K3YI6 (R-3)

K3YI6 was derived from Rb3ScBr6 (R-3) by replacing Sc by Y, then replacing Br by I, then replacing Rb by K.

We optimised the atoms and lattice with plane-wave HSE06 in our DFT code, keeping the symmetry. For comparison we relaxed it with r2SCAN (our DFT code), the machine-learned potential PET-OMat-S and LAK (VASP).

Computing times, on virtual CPUs of a shared AMD EPYC server
Method | k-points | One run
HSE06 (our DFT code) | 3×3×3 | 71 s on 2 CPUs
r2SCAN (our DFT code) | 3×3×3 | 42 s on 1 CPU
LAK (VASP) | 3×3×3 | not given
rMS-RPBEl (VASP) | 3×3×3 | not given
TPSSh (VASP) | 2×2×2 | not given
PET-OMat-S | n/a | under 1 s on 1 CPU
One run is the wall time to compute the 10-atom cell from scratch, at fixed geometry with those k-points, plus any analysis of its bands, orbitals and charges, which differs between methods. Semilocal runs correct the energies, forces and stresses of TPSSh (VASP) for a coarse k-mesh, and a single run's time leaves them out.

Spin-orbit coupling is left out of the properties listed below, though the crystal holds I. The formation energy's elemental references include the I2 molecule.

data_K3YI6
_symmetry_space_group_name_H-M 'R-3'
_symmetry_Int_Tables_number 148
_cell_length_a 8.883
_cell_length_b 8.883
_cell_length_c 21.408
_cell_angle_alpha 90
_cell_angle_beta 90
_cell_angle_gamma 120
loop_
_atom_site_label
_atom_site_fract_x
_atom_site_fract_y
_atom_site_fract_z
Y1 0 0 0.5
I1 0.0411 0.4061 0.2492
K1 0 0 0
K2 0 0 0.2907

K has 6 I at 3.55 to 3.67 Å; Y has 6 I at 3.03 Å.

Property | Method and value
Band gap (eV) | HSE06 gives 4.59, r2SCAN gives 3.92, LAK gives 3.91
Formation energy (eV/atom) | HSE06 gives −1.709, r2SCAN gives −1.820, PET-OMat-S gives −1.591, LAK gives −1.804
Volume per atom (Å³) | HSE06 gives 48.77, r2SCAN gives 47.95, PET-OMat-S gives 49.66, LAK gives 47.63
Bulk modulus (GPa) | PET-OMat-S gives 9
Harmonic-mean hole mass (m_e) | r2SCAN gives 0.93, LAK gives 0.90
Shear modulus (GPa) | PET-OMat-S gives 6
Debye temperature from elasticity (K) | PET-OMat-S gives 125

In HSE06 the gap is direct. rMS-RPBEl in the program VASP disagrees on the volume per atom, giving 54.12 Å³.

At 0 K, HSE06 finds no imaginary vibration at the zone centre.